Relaxed structures: Cd2SeTe

The crystal structure of Cd2SeTe was changed from P3m1 to R3m or P-4m2. The composition was held, and the atoms and the lattice relaxed within each structure's symmetry.

Cd2SeTe (R3m), relaxed in PBE (SIESTA):
{"group": "R3m", "cell": {"a": 4.554, "c": 22.346}, "sites": [["Cd", "3a", 0, 0, 0.0051], ["Cd", "3a", 0, 0, 0.4951], ["Se", "3a", 0, 0, 0.1258], ["Te", "3a", 0, 0, 0.6239]]}
